Relaxed structures: ScZr3Sn2

In ScZr3Sn2, one Sn atom in 8 was replaced by Si or Sb. All runs used one cell of 24 atoms, in which the atoms and the lattice relaxed.

ScZr3Sn2 (P-4m2), relaxed in PBEsol:
{"group": "P-4m2", "cell": {"a": 4.117, "c": 7.893}, "sites": [["Sc", "1a", 0, 0, 0], ["Sn", "2g", 0, 0.5, 0.7228], ["Zr", "1b", 0.5, 0.5, 0], ["Zr", "2g", 0, 0.5, 0.3516]]}

ScZr3Sn2 (P-4m2), relaxed in r2SCAN+SOC:
{"group": "P-4m2", "cell": {"a": 4.185, "c": 7.903}, "sites": [["Sc", "1a", 0, 0, 0], ["Sn", "2g", 0, 0.5, 0.7221], ["Zr", "1b", 0.5, 0.5, 0], ["Zr", "2g", 0, 0.5, 0.3481]]}

ScZr3Sn2 (P-4m2), relaxed in HSE06:
{"group": "P-4m2", "cell": {"a": 4.188, "c": 7.85}, "sites": [["Sc", "1a", 0, 0, 0], ["Sn", "2g", 0, 0.5, 0.7223], ["Zr", "1b", 0.5, 0.5, 0], ["Zr", "2g", 0, 0.5, 0.3468]]}

ScZr3Sn2 (P-4m2), relaxed in HISS:
{"group": "P-4m2", "cell": {"a": 4.192, "c": 7.814}, "sites": [["Sc", "1a", 0, 0, 0], ["Sn", "2g", 0, 0.5, 0.7227], ["Zr", "1b", 0.5, 0.5, 0], ["Zr", "2g", 0, 0.5, 0.3463]]}

Si substituting for Sn in ScZr3Sn2 (P-4m2), 1 in 8, relaxed in r2SCAN:
24
Lattice="0 8.294 0 -8.3252 0 0 4.1626 4.147 7.8702" pbc="T T T"
Sn -6.248 4.148 2.182
Sn -2.077 4.148 2.182
Sn -6.248 8.293 2.182
Sn -2.077 8.293 2.182
Zr -4.163 2.074 2.734
Zr -4.163 6.221 2.742
Zr 0 6.221 2.746
Zr 0 2.074 2.913
Zr -1.984 4.049 5.143
Zr 1.984 4.049 5.143
Zr -1.984 8.392 5.143
Zr 1.984 8.392 5.143
Sn -4.163 6.221 5.657
Sn 0 6.221 5.676
Sn -4.163 10.368 5.673
Si 0 10.368 5.765
Sc 0 4.133 7.837
Sc 0 8.308 7.837
Zr -2.035 10.368 7.805
Zr 2.035 10.368 7.805
Sc -4.163 4.146 7.868
Zr -2.082 6.221 7.851
Zr 2.082 6.221 7.851
Sc -4.163 8.295 7.868

Si substituting for Sn in ScZr3Sn2 (P-4m2), 1 in 8, relaxed in PBEsol:
24
Lattice="0 8.1631 0 -8.1922 0 0 4.0961 4.0815 7.8533" pbc="T T T"
Sc 0 4.087 0.002
Sc 0 8.158 0.002
Sn -6.148 4.083 2.174
Sn -2.044 4.083 2.174
Sn -6.148 8.161 2.174
Sn -2.044 8.161 2.174
Zr -4.096 2.041 2.751
Zr -4.096 6.122 2.761
Zr 0 6.122 2.764
Zr 0 2.041 2.922
Zr -1.953 3.988 5.108
Zr 1.953 3.988 5.108
Zr -1.953 8.256 5.108
Zr 1.953 8.256 5.108
Sn -4.096 6.122 5.651
Sn 0 6.122 5.668
Sn -4.096 10.204 5.665
Si 0 10.204 5.742
Sc 0 4.068 7.817
Zr -2.046 6.122 7.841
Zr 2.046 6.122 7.841
Sc 0 8.177 7.817
Zr -1.997 10.204 7.788
Zr 1.997 10.204 7.788

Si substituting for Sn in ScZr3Sn2 (P-4m2), 1 in 8, relaxed in r2SCAN+SOC:
24
Lattice="0 8.2894 0 -8.3272 0 0 4.1636 4.1447 7.8667" pbc="T T T"
Sn -6.25 4.146 2.18
Sn -2.078 4.146 2.18
Sn -6.25 8.288 2.18
Sn -2.078 8.288 2.18
Zr -4.164 2.072 2.733
Zr -4.164 6.217 2.741
Zr 0 6.217 2.746
Zr 0 2.072 2.911
Zr -1.986 4.047 5.141
Zr 1.986 4.047 5.141
Zr -1.986 8.387 5.141
Zr 1.986 8.387 5.141
Sn -4.164 6.217 5.653
Sn 0 6.217 5.673
Sn -4.164 10.362 5.67
Si 0 10.362 5.763
Sc 0 4.132 7.835
Zr -2.083 6.217 7.845
Zr 2.083 6.217 7.845
Sc 0 8.302 7.835
Zr -2.036 10.362 7.801
Zr 2.036 10.362 7.801
Sc 4.164 4.144 7.865
Sc 4.164 8.29 7.865

Si substituting for Sn in ScZr3Sn2 (P-4m2), 1 in 8, relaxed in HSE06:
24
Lattice="0 8.278 0 -8.3568 0 0 4.1784 4.139 7.8103" pbc="T T T"
Sc 0 4.138 0.004
Sc 0 8.279 0.004
Sn -6.272 4.14 2.162
Sn -2.084 4.14 2.162
Sn -6.272 8.277 2.162
Sn -2.084 8.277 2.162
Zr -4.178 2.069 2.706
Zr -4.178 6.208 2.713
Zr 0 6.208 2.721
Zr 0 2.07 2.887
Zr -1.994 4.043 5.117
Zr 1.994 4.043 5.117
Zr -1.994 8.374 5.117
Zr 1.994 8.374 5.117
Sn -4.178 6.208 5.614
Sn 0 6.208 5.636
Sn -4.178 10.347 5.629
Si 0 10.347 5.73
Zr -2.049 10.347 7.734
Zr 2.049 10.347 7.734
Sc 0 4.13 7.787
Zr -2.094 6.208 7.773
Zr 2.094 6.208 7.773
Sc 0 8.287 7.787

Si substituting for Sn in ScZr3Sn2 (P-4m2), 1 in 8, relaxed in HISS:
24
Lattice="0 8.2793 0 -8.3709 0 0 4.1854 4.1396 7.7776" pbc="T T T"
Sc 0 0.004 0.007
Sc 0 4.136 0.007
Sn -6.283 4.14 2.15
Sn -2.088 4.14 2.15
Sn -6.283 8.279 2.15
Sn -2.088 8.279 2.15
Zr -4.185 2.07 2.694
Zr -4.185 6.209 2.699
Zr 0 6.209 2.71
Zr 0 2.07 2.875
Zr -2 4.045 5.099
Zr 2 4.045 5.099
Zr -2 8.374 5.099
Zr 2 8.374 5.099
Sn -4.185 6.209 5.592
Sn 0 6.209 5.616
Sn -4.185 10.349 5.608
Si 0 10.349 5.714
Zr -2.096 6.209 7.73
Zr 2.096 6.209 7.73
Zr -2.057 10.349 7.695
Zr 2.057 10.349 7.695
Sc 0 8.292 7.759
Sc 0 12.407 7.759

Sb substituting for Sn in ScZr3Sn2 (P-4m2), 1 in 8, relaxed in r2SCAN:
24
Lattice="0 8.3457 0 -8.3521 0 0 4.1761 4.1728 7.9236" pbc="T T T"
Zr -6.263 2.086 0.001
Zr -2.089 2.086 0.001
Sc 0 4.174 0.005
Sc 0 8.345 0.005
Sn -6.264 4.175 2.192
Sn -2.088 4.175 2.192
Sn -6.264 8.344 2.192
Sn -2.088 8.344 2.192
Zr -4.176 2.086 2.774
Zr 0 2.086 2.782
Zr -4.176 6.259 2.782
Zr 0 6.259 2.777
Zr -2.09 4.176 5.146
Zr 2.09 4.176 5.146
Zr -2.09 8.342 5.146
Zr 2.09 8.342 5.146
Sn -4.176 6.259 5.734
Sn 0 6.259 5.733
Sn -4.176 10.432 5.73
Sb 0 10.432 5.735
Sc 0 4.172 7.922
Sc 0 8.346 7.922
Zr -2.085 10.432 7.915
Zr 2.085 10.432 7.915

Sb substituting for Sn in ScZr3Sn2 (P-4m2), 1 in 8, relaxed in PBEsol:
24
Lattice="0 8.2069 0 -8.2155 0 0 4.1078 4.1035 7.911" pbc="T T T"
Zr -6.16 2.052 0.003
Zr -2.055 2.052 0.003
Sc 0 4.104 0.006
Sc 0 8.207 0.006
Sn -6.161 4.106 2.184
Sn -2.054 4.106 2.184
Sn -6.161 8.204 2.184
Sn -2.054 8.204 2.184
Zr -4.108 2.052 2.794
Zr 0 2.052 2.803
Zr -4.108 6.155 2.806
Zr 0 6.155 2.799
Zr -2.052 4.104 5.112
Zr 2.052 4.104 5.112
Zr -2.052 8.206 5.112
Zr 2.052 8.206 5.112
Sn -4.108 6.155 5.73
Sn 0 6.155 5.729
Sn -4.108 10.259 5.724
Sb 0 10.259 5.73
Sc 0 8.21 7.908
Zr -2.052 10.259 7.9
Zr 2.052 10.259 7.9
Sc 0 12.308 7.908

Sb substituting for Sn in ScZr3Sn2 (P-4m2), 1 in 8, relaxed in r2SCAN+SOC:
24
Lattice="0 8.3407 0 -8.3523 0 0 4.1761 4.1704 7.9205" pbc="T T T"
Sc -4.176 -0.001 0
Zr -6.263 2.085 0
Zr -2.089 2.085 0
Sc -4.176 4.171 0
Sc 0 4.171 0.005
Sc 0 8.34 0.005
Sn -6.264 4.172 2.192
Sn -2.088 4.172 2.192
Sn -6.264 8.339 2.192
Sn -2.088 8.339 2.192
Zr -4.176 2.085 2.772
Zr 0 2.085 2.779
Zr -4.176 6.256 2.781
Zr 0 6.256 2.775
Zr -2.09 4.174 5.145
Zr 2.09 4.174 5.145
Zr -2.09 8.337 5.145
Zr 2.09 8.337 5.145
Sn -4.176 6.256 5.731
Sn 0 6.256 5.73
Sn -4.176 10.426 5.726
Sb 0 10.426 5.732
Zr -2.086 10.426 7.911
Zr 2.086 10.426 7.911

Sb substituting for Sn in ScZr3Sn2 (P-4m2), 1 in 8, relaxed in HSE06:
24
Lattice="0 8.3346 0 -8.3797 0 0 4.1898 4.1673 7.8589" pbc="T T T"
Sc -4.19 4.168 0.005
Sc 0 4.167 0.009
Sc -4.19 8.334 0.005
Sc 0 8.335 0.009
Sn -6.285 4.169 2.173
Sn -2.095 4.169 2.173
Sn -6.285 8.333 2.173
Sn -2.095 8.333 2.173
Zr -4.19 2.084 2.743
Zr -4.19 6.251 2.748
Zr 0 6.251 2.744
Zr 0 2.084 2.756
Zr -2.096 4.17 5.119
Zr 2.096 4.17 5.119
Zr -2.096 8.332 5.119
Zr 2.096 8.332 5.119
Sn -4.19 6.251 5.686
Sn 0 6.251 5.685
Sn -4.19 10.418 5.684
Sb 0 10.418 5.692
Zr -2.095 6.251 7.847
Zr 2.095 6.251 7.847
Zr -2.091 10.418 7.84
Zr 2.091 10.418 7.84

Sb substituting for Sn in ScZr3Sn2 (P-4m2), 1 in 8, relaxed in HISS:
24
Lattice="0 8.335 0 -8.3972 0 0 4.1986 4.1675 7.8222" pbc="T T T"
Sc -4.199 4.168 0.01
Sc 0 4.168 0.011
Sc -4.199 8.335 0.01
Sc 0 8.334 0.011
Sn -6.299 4.168 2.162
Sn -2.099 4.168 2.162
Sn -6.299 8.335 2.162
Sn -2.099 8.335 2.162
Zr -4.199 2.084 2.726
Zr 0 2.084 2.74
Zr -4.199 6.251 2.728
Zr 0 6.251 2.726
Zr -2.101 4.171 5.103
Zr 2.101 4.171 5.103
Zr -2.101 8.332 5.103
Zr 2.101 8.332 5.103
Sn -4.199 6.251 5.659
Sn 0 6.251 5.658
Sn -4.199 10.419 5.658
Sb 0 10.419 5.667
Zr -2.1 6.251 7.802
Zr 2.1 6.251 7.802
Zr -2.096 10.419 7.8
Zr 2.096 10.419 7.8
